Relaxed structures: LaZr15Si8

A second La atom was put on Zr sites at different distances from the first, in La-doped Zr2Si. All runs used one cell of 24 atoms, in which the atoms and the lattice relaxed.

LaZr15Si8 (Imm2), relaxed in r2SCAN:
{"group": "Imm2", "cell": {"a": 9.538, "b": 10.707, "c": 9.34}, "sites": [["La", "2a", 0, 0, 0.6483], ["Si", "8e", 0.2409, 0.3701, 0.2503], ["Si", "8e", 0.2488, 0.1239, 0.2524], ["Zr", "2a", 0, 0, 0.3407], ["Zr", "2b", 0, 0.5, 0.3427], ["Zr", "2b", 0, 0.5, 0.6599], ["Zr", "4c", 0.1535, 0.5, 0.9999], ["Zr", "4c", 0.159, 0, 0.0012], ["Zr", "4d", 0, 0.2461, 0.1583], ["Zr", "4d", 0, 0.25, 0.84], ["Zr", "8e", 0.1595, 0.2548, 0.4996]]}

LaZr15Si8 (Imm2), relaxed in PBEsol:
{"group": "Imm2", "cell": {"a": 9.412, "b": 10.641, "c": 9.232}, "sites": [["La", "2a", 0, 0, 0.6464], ["Si", "8e", 0.2412, 0.3711, 0.2509], ["Si", "8e", 0.249, 0.1239, 0.2522], ["Zr", "2a", 0, 0, 0.3396], ["Zr", "2b", 0, 0.5, 0.3435], ["Zr", "2b", 0, 0.5, 0.6599], ["Zr", "4c", 0.1534, 0.5, 0.9999], ["Zr", "4c", 0.159, 0, 0.001], ["Zr", "4d", 0, 0.2464, 0.1582], ["Zr", "4d", 0, 0.2498, 0.8399], ["Zr", "8e", 0.1598, 0.254, 0.5]]}

LaZr15Si8 (Imm2), relaxed in r2SCAN+SOC:
{"group": "Imm2", "cell": {"a": 9.536, "b": 10.701, "c": 9.342}, "sites": [["La", "2a", 0, 0, 0.6483], ["Si", "8e", 0.241, 0.3701, 0.2503], ["Si", "8e", 0.2488, 0.1239, 0.2524], ["Zr", "2a", 0, 0, 0.3412], ["Zr", "2b", 0, 0.5, 0.3428], ["Zr", "2b", 0, 0.5, 0.6596], ["Zr", "4c", 0.1535, 0.5, 0.9999], ["Zr", "4c", 0.1588, 0, 0.0012], ["Zr", "4d", 0, 0.2461, 0.1582], ["Zr", "4d", 0, 0.2501, 0.8402], ["Zr", "8e", 0.1595, 0.2548, 0.4995]]}

LaZr7Si4 (Immm), close pair, relaxed in r2SCAN:
{"group": "Immm", "cell": {"a": 9.383, "b": 9.704, "c": 10.762}, "sites": [["La", "4e", 0.1559, 0, 0], ["Si", "16o", 0.2495, 0.2585, 0.1288], ["Zr", "4f", 0.1589, 0, 0.5], ["Zr", "4g", 0, 0.3493, 0], ["Zr", "4h", 0, 0.3381, 0.5], ["Zr", "8l", 0, 0.16, 0.2562], ["Zr", "8m", 0.1596, 0.5, 0.2523]]}

LaZr7Si4 (Immm), close pair, relaxed in PBEsol:
{"group": "Immm", "cell": {"a": 9.283, "b": 9.569, "c": 10.67}, "sites": [["La", "4e", 0.1555, 0, 0], ["Si", "16o", 0.25, 0.2415, 0.372], ["Zr", "4f", 0.1583, 0, 0.5], ["Zr", "4g", 0, 0.3495, 0], ["Zr", "4h", 0, 0.3377, 0.5], ["Zr", "8l", 0, 0.1605, 0.2549], ["Zr", "8m", 0.1591, 0.5, 0.2524]]}

LaZr7Si4 (Immm), close pair, relaxed in r2SCAN+SOC:
{"group": "Immm", "cell": {"a": 9.381, "b": 9.705, "c": 10.755}, "sites": [["La", "4e", 0.156, 0, 0], ["Si", "16o", 0.2495, 0.2584, 0.1288], ["Zr", "4f", 0.1587, 0, 0.5], ["Zr", "4g", 0, 0.3494, 0], ["Zr", "4h", 0, 0.3382, 0.5], ["Zr", "8l", 0, 0.16, 0.2561], ["Zr", "8m", 0.1595, 0.5, 0.2521]]}

LaZr7Si4 (C2), middle pair, relaxed in r2SCAN:
{"group": "C2", "cell": {"a": 10.788, "b": 13.469, "c": 8.573, "beta": 128.57}, "sites": [["La", "4c", 0.0514, 0.4483, 0.3576], ["Si", "2a", 0, 0.3683, 0], ["Si", "2a", 0, 0.8756, 0], ["Si", "2b", 0, 0.1273, 0.5], ["Si", "2b", 0, 0.6383, 0.5], ["Si", "4c", 0.2406, 0.8716, 0.9931], ["Si", "4c", 0.2407, 0.1306, 0.4901], ["Zr", "4c", 0.0393, 0.956, 0.3373], ["Zr", "4c", 0.0426, 0.7051, 0.8414], ["Zr", "4c", 0.0518, 0.2022, 0.8458], ["Zr", "4c", 0.1993, 0.0476, 0.1519], ["Zr", "4c", 0.2013, 0.7974, 0.6587], ["Zr", "4c", 0.2067, 0.5453, 0.1623], ["Zr", "4c", 0.2115, 0.2912, 0.6643]]}

LaZr7Si4 (C2), middle pair, relaxed in PBEsol:
{"group": "C2", "cell": {"a": 10.703, "b": 13.302, "c": 8.485, "beta": 128.71}, "sites": [["La", "4c", 0.0516, 0.6977, 0.8597], ["Si", "2a", 0, 0.3769, 0], ["Si", "2a", 0, 0.8884, 0], ["Si", "2b", 0, 0.1256, 0.5], ["Si", "2b", 0, 0.6196, 0.5], ["Si", "4c", 0.2413, 0.122, 0.4925], ["Si", "4c", 0.242, 0.3803, 0.9908], ["Zr", "4c", 0.0403, 0.2063, 0.8375], ["Zr", "4c", 0.0428, 0.955, 0.3415], ["Zr", "4c", 0.0519, 0.4522, 0.3463], ["Zr", "4c", 0.1994, 0.2975, 0.6522], ["Zr", "4c", 0.202, 0.0479, 0.1585], ["Zr", "4c", 0.2065, 0.7952, 0.662], ["Zr", "4c", 0.2118, 0.5406, 0.1661]]}

LaZr7Si4 (C2), middle pair, relaxed in r2SCAN+SOC:
{"group": "C2", "cell": {"a": 10.778, "b": 13.471, "c": 8.57, "beta": 128.53}, "sites": [["La", "4c", 0.0512, 0.6982, 0.3582], ["Si", "2a", 0, 0.1255, 0], ["Si", "2a", 0, 0.6187, 0], ["Si", "2b", 0, 0.377, 0.5], ["Si", "2b", 0, 0.8886, 0.5], ["Si", "4c", 0.2406, 0.1217, 0.993], ["Si", "4c", 0.2409, 0.3805, 0.4902], ["Zr", "4c", 0.0396, 0.2059, 0.3375], ["Zr", "4c", 0.0427, 0.955, 0.8414], ["Zr", "4c", 0.0519, 0.4522, 0.8458], ["Zr", "4c", 0.1986, 0.2977, 0.1518], ["Zr", "4c", 0.2012, 0.0477, 0.6585], ["Zr", "4c", 0.2066, 0.7954, 0.1622], ["Zr", "4c", 0.2118, 0.5408, 0.6649]]}

LaZr7Si4 (Imma), far pair, relaxed in r2SCAN:
{"group": "Imma", "cell": {"a": 9.666, "b": 10.917, "c": 9.276}, "sites": [["La", "4e", 0, 0.25, 0.3482], ["Si", "8g", 0.25, 0.1103, 0.25], ["Si", "8g", 0.25, 0.1278, 0.75], ["Zr", "4e", 0, 0.25, 0.6623], ["Zr", "8f", 0.1619, 0, 0.5], ["Zr", "8h", 0, 0.0057, 0.8399], ["Zr", "8i", 0.1565, 0.25, 0.9996]]}

LaZr7Si4 (Imma), far pair, relaxed in PBEsol:
{"group": "Imma", "cell": {"a": 9.554, "b": 10.777, "c": 9.185}, "sites": [["La", "4e", 0, 0.25, 0.3531], ["Si", "8g", 0.25, 0.1145, 0.25], ["Si", "8g", 0.25, 0.1273, 0.75], ["Zr", "4e", 0, 0.25, 0.6646], ["Zr", "8f", 0.1622, 0, 0.5], ["Zr", "8h", 0, 0.0045, 0.84], ["Zr", "8i", 0.1559, 0.25, 0.9996]]}

LaZr7Si4 (Imma), far pair, relaxed in r2SCAN+SOC:
{"group": "Imma", "cell": {"a": 9.671, "b": 10.895, "c": 9.282}, "sites": [["La", "4e", 0, 0.25, 0.3496], ["Si", "8g", 0.25, 0.1109, 0.25], ["Si", "8g", 0.25, 0.1277, 0.75], ["Zr", "4e", 0, 0.25, 0.6628], ["Zr", "8f", 0.1621, 0, 0.5], ["Zr", "8h", 0, 0.0056, 0.84], ["Zr", "8i", 0.1562, 0.25, 0.9996]]}
